Relaxed structures: La2LuAl3O9

In La2LuAl3O9 at 6 GPa, every O atom was replaced by S or Se. Each began in the structure of La2LuAl3O9, and the atoms and the lattice relaxed at 6 GPa within its symmetry.

La2LuAl3S9 (Cmmm), at 6 GPa, relaxed in r2SCAN (VASP):
{"group": "Cmmm", "cell": {"a": 6.431, "b": 19.529, "c": 4.523}, "sites": [["Al", "2a", 0, 0, 0], ["Al", "4i", 0, 0.3314, 0], ["La", "4j", 0, 0.153, 0.5], ["Lu", "2c", 0, 0.5, 0.5], ["S", "2d", 0, 0, 0.5], ["S", "4e", 0.25, 0.25, 0], ["S", "4j", 0, 0.3525, 0.5], ["S", "8p", 0.2474, 0.419, 0]]}

La2LuAl3Se9 (Cmmm), at 6 GPa, relaxed in r2SCAN (VASP):
{"group": "Cmmm", "cell": {"a": 6.77, "b": 20.65, "c": 4.743}, "sites": [["Al", "2a", 0, 0, 0], ["Al", "4i", 0, 0.3305, 0], ["La", "4j", 0, 0.1497, 0.5], ["Lu", "2c", 0, 0.5, 0.5], ["Se", "2d", 0, 0, 0.5], ["Se", "4e", 0.25, 0.25, 0], ["Se", "4j", 0, 0.3554, 0.5], ["Se", "8p", 0.2481, 0.4188, 0]]}

La2LuAl3Se9 (Cmmm), at 6 GPa, relaxed in PBE (VASP):
{"group": "Cmmm", "cell": {"a": 6.789, "b": 20.776, "c": 4.759}, "sites": [["Al", "2a", 0, 0, 0], ["Al", "4i", 0, 0.3304, 0], ["La", "4j", 0, 0.1489, 0.5], ["Lu", "2c", 0, 0.5, 0.5], ["Se", "2d", 0, 0, 0.5], ["Se", "4e", 0.25, 0.25, 0], ["Se", "4j", 0, 0.3563, 0.5], ["Se", "8p", 0.2478, 0.4187, 0]]}
